Relaxed structures: Ga4AlAs5

Films of Ga4AlAs5 with (100) faces were cut to different thicknesses. Each has the bulk's composition, and bare surfaces. Indices refer to the conventional cell of the ordered crystal (I-4). On the cubic axes of the simpler crystal in which Al and Ga aren't told apart, (100) is of the type {310}. The in-plane lattice was held at the bulk's, and all atoms relaxed.

The (100) surface of Ga4AlAs5 (I-4), 13.5 Å film, relaxed in PBEsol (GPAW):
30
Lattice="8.9954 0 0 0 5.6888 0 0 0 25.5927" pbc="T T F"
Ga 5.756 1.784 6.049
As 0.285 5.11 6.626
As 7.668 3.279 7.337
Ga 2.339 4.579 7.864
As 4.539 0.037 8.073
Al 8.946 1.339 8.3
Ga 6.297 4.279 9.171
As 1.838 2.642 9.252
Ga 3.729 1.291 10.055
As 8.027 0.04 10.173
Ga 0.856 4.225 10.949
As 5.427 2.807 10.975
As 2.721 5.61 11.843
Ga 7.176 1.412 12
As 0 2.849 12.796
Al 4.498 4.191 12.796
Ga 1.82 1.412 13.593
As 6.274 5.61 13.75
As 3.569 2.807 14.617
Ga 8.139 4.225 14.644
As 0.968 0.04 15.419
Ga 5.266 1.291 15.538
As 7.158 2.642 16.341
Ga 2.698 4.279 16.421
Al 0.05 1.339 17.293
As 4.457 0.037 17.52
Ga 6.656 4.579 17.728
As 1.327 3.279 18.256
As 8.711 5.11 18.967
Ga 3.24 1.784 19.544
